Relaxed structures: MgLa2SiO6

In MgLa2SiO6, a fraction x of the La atoms was replaced by In. Every composition used one cell of 10 atoms with 2 of these sites, and the atoms and the lattice relaxed.

MgLa2SiO6 (I4/m), relaxed in PBEsol (VASP):
{"group": "I4/m", "cell": {"a": 5.35, "c": 7.633}, "sites": [["La", "4d", 0, 0.5, 0.25], ["Mg", "2b", 0, 0, 0.5], ["O", "4e", 0, 0, 0.235], ["O", "8h", 0.1991, 0.2706, 0], ["Si", "2a", 0, 0, 0]]}

MgLa2SiO6 (I4/m), relaxed in LDA (Quantum ESPRESSO):
{"group": "I4/m", "cell": {"a": 5.303, "c": 7.559}, "sites": [["La", "4d", 0, 0.5, 0.25], ["Mg", "2b", 0, 0, 0.5], ["O", "4e", 0, 0, 0.2353], ["O", "8h", 0.2042, 0.2662, 0], ["Si", "2a", 0, 0, 0]]}

MgLa2SiO6 (I4/m), relaxed in LAK (VASP):
{"group": "I4/m", "cell": {"a": 5.409, "c": 7.688}, "sites": [["La", "4d", 0, 0.5, 0.25], ["Mg", "2b", 0, 0, 0.5], ["O", "4e", 0, 0, 0.2343], ["O", "8h", 0.2056, 0.2628, 0], ["Si", "2a", 0, 0, 0]]}

MgLa2SiO6 (I4/m), relaxed in rMS-RPBEl (VASP):
{"group": "I4/m", "cell": {"a": 5.413, "c": 7.711}, "sites": [["La", "4d", 0, 0.5, 0.25], ["Mg", "2b", 0, 0, 0.5], ["O", "4e", 0, 0, 0.2341], ["O", "8h", 0.1946, 0.2728, 0], ["Si", "2a", 0, 0, 0]]}

MgLa2SiO6 (I4/m), relaxed in WC (SIESTA):
{"group": "I4/m", "cell": {"a": 5.372, "c": 7.663}, "sites": [["La", "4d", 0, 0.5, 0.25], ["Mg", "2b", 0, 0, 0.5], ["O", "4e", 0, 0, 0.2351], ["O", "8h", 0.2003, 0.2697, 0], ["Si", "2a", 0, 0, 0]]}

MgLaInSiO6 (I-4), unstable to distortion according to a learned potential, relaxed in PBEsol (VASP):
{"group": "I-4", "cell": {"a": 5.288, "c": 7.512}, "sites": [["In", "2c", 0, 0.5, 0.25], ["La", "2d", 0, 0.5, 0.75], ["Mg", "2b", 0, 0, 0.5], ["O", "4e", 0, 0, 0.2356], ["O", "8g", 0.1709, 0.296, 0.0207], ["Si", "2a", 0, 0, 0]]}

MgLaInSiO6 (I-4), unstable to distortion according to a learned potential, relaxed in LDA (Quantum ESPRESSO):
{"group": "I-4", "cell": {"a": 5.231, "c": 7.449}, "sites": [["In", "2c", 0, 0.5, 0.25], ["La", "2d", 0, 0.5, 0.75], ["Mg", "2b", 0, 0, 0.5], ["O", "4e", 0, 0, 0.2358], ["O", "8g", 0.1713, 0.2962, 0.0221], ["Si", "2a", 0, 0, 0]]}

MgLaInSiO6 (I-4), unstable to distortion according to a learned potential, relaxed in LAK (VASP):
{"group": "I-4", "cell": {"a": 5.342, "c": 7.533}, "sites": [["In", "2c", 0, 0.5, 0.25], ["La", "2d", 0, 0.5, 0.75], ["Mg", "2b", 0, 0, 0.5], ["O", "4e", 0, 0, 0.2348], ["O", "8g", 0.1717, 0.294, 0.0208], ["Si", "2a", 0, 0, 0]]}

MgLaInSiO6 (I-4), unstable to distortion according to a learned potential, relaxed in rMS-RPBEl (VASP):
{"group": "I-4", "cell": {"a": 5.357, "c": 7.554}, "sites": [["In", "2c", 0, 0.5, 0.25], ["La", "2d", 0, 0.5, 0.75], ["Mg", "2b", 0, 0, 0.5], ["O", "4e", 0, 0, 0.2348], ["O", "8g", 0.169, 0.2958, 0.0198], ["Si", "2a", 0, 0, 0]]}

MgLaInSiO6 (I-4), unstable to distortion according to a learned potential, relaxed in HSE06 (VASP):
{"group": "I-4", "cell": {"a": 5.298, "c": 7.475}, "sites": [["In", "2c", 0, 0.5, 0.25], ["La", "2d", 0, 0.5, 0.75], ["Mg", "2b", 0, 0, 0.5], ["O", "4e", 0, 0, 0.2351], ["O", "8g", 0.1692, 0.296, 0.0214], ["Si", "2a", 0, 0, 0]]}

MgLaInSiO6 (I-4), unstable to distortion according to a learned potential, relaxed in WC (SIESTA):
{"group": "I-4", "cell": {"a": 5.305, "c": 7.553}, "sites": [["In", "2c", 0, 0.5, 0.25], ["La", "2d", 0, 0.5, 0.75], ["Mg", "2b", 0, 0, 0.5], ["O", "4e", 0, 0, 0.2355], ["O", "8g", 0.1723, 0.2952, 0.0203], ["Si", "2a", 0, 0, 0]]}

MgIn2SiO6 (I4/m), unstable to distortion according to a learned potential, relaxed in r2SCAN (VASP):
{"group": "I4/m", "cell": {"a": 5.276, "c": 7.199}, "sites": [["In", "4d", 0, 0.5, 0.25], ["Mg", "2b", 0, 0, 0.5], ["O", "4e", 0, 0, 0.2364], ["O", "8h", 0.1547, 0.3094, 0], ["Si", "2a", 0, 0, 0]]}

MgIn2SiO6 (I4/m), unstable to distortion according to a learned potential, relaxed in PBEsol (VASP):
{"group": "I4/m", "cell": {"a": 5.285, "c": 7.211}, "sites": [["In", "4d", 0, 0.5, 0.25], ["Mg", "2b", 0, 0, 0.5], ["O", "4e", 0, 0, 0.2366], ["O", "8h", 0.1541, 0.3101, 0], ["Si", "2a", 0, 0, 0]]}

MgIn2SiO6 (I4/m), unstable to distortion according to a learned potential, relaxed in LAK (VASP):
{"group": "I4/m", "cell": {"a": 5.314, "c": 7.212}, "sites": [["In", "4d", 0, 0.5, 0.25], ["Mg", "2b", 0, 0, 0.5], ["O", "4e", 0, 0, 0.2359], ["O", "8h", 0.1551, 0.3088, 0], ["Si", "2a", 0, 0, 0]]}

MgIn2SiO6 (I4/m), unstable to distortion according to a learned potential, relaxed in rMS-RPBEl (VASP):
{"group": "I4/m", "cell": {"a": 5.352, "c": 7.243}, "sites": [["In", "4d", 0, 0.5, 0.25], ["Mg", "2b", 0, 0, 0.5], ["O", "4e", 0, 0, 0.236], ["O", "8h", 0.1528, 0.3093, 0], ["Si", "2a", 0, 0, 0]]}

MgIn2SiO6 (I4/m), unstable to distortion according to a learned potential, relaxed in HSE06 (VASP):
{"group": "I4/m", "cell": {"a": 5.285, "c": 7.155}, "sites": [["In", "4d", 0, 0.5, 0.25], ["Mg", "2b", 0, 0, 0.5], ["O", "4e", 0, 0, 0.2363], ["O", "8h", 0.1523, 0.3101, 0], ["Si", "2a", 0, 0, 0]]}

MgIn2SiO6 (I4/m), unstable to distortion according to a learned potential, relaxed in WC (SIESTA):
{"group": "I4/m", "cell": {"a": 5.298, "c": 7.265}, "sites": [["In", "4d", 0, 0.5, 0.25], ["Mg", "2b", 0, 0, 0.5], ["O", "4e", 0, 0, 0.2362], ["O", "8h", 0.1555, 0.3094, 0], ["Si", "2a", 0, 0, 0]]}
